Relaxed structures: PtAg3

One point defect at a time was put into PtAg3: Ag vacancy; Pt-on-Ag antisite. The perfect cell has 32 atoms. Its lattice was held, and the atoms relaxed.

A neutral Ag vacancy in PtAg3 (Pm-3m), 32-atom cell, relaxed in PBEsol (VASP):
{"group": "P4/mmm", "cell": {"a": 8.015, "c": 8.015}, "sites": [["Ag", "1b", 0, 0, 0.5], ["Ag", "1c", 0.5, 0.5, 0], ["Ag", "1d", 0.5, 0.5, 0.5], ["Ag", "2e", 0, 0.5, 0.5], ["Ag", "2f", 0, 0.5, 0], ["Ag", "8s", 0, 0.2454, 0.2424], ["Ag", "8t", 0.2486, 0.5, 0.252], ["Pt", "4j", 0.2519, 0.2519, 0], ["Pt", "4k", 0.2471, 0.2471, 0.5]]}

A neutral Pt-on-Ag antisite in PtAg3 (Pm-3m), 32-atom cell, relaxed in PBEsol (VASP):
{"group": "P4/mmm", "cell": {"a": 8.015, "c": 8.015}, "sites": [["Ag", "1b", 0, 0, 0.5], ["Ag", "1c", 0.5, 0.5, 0], ["Ag", "1d", 0.5, 0.5, 0.5], ["Ag", "2e", 0, 0.5, 0.5], ["Ag", "2f", 0, 0.5, 0], ["Ag", "8s", 0, 0.249, 0.2506], ["Ag", "8t", 0.25, 0.5, 0.2485], ["Pt", "1a", 0, 0, 0], ["Pt", "4j", 0.2466, 0.2466, 0], ["Pt", "4k", 0.2509, 0.2509, 0.5]]}
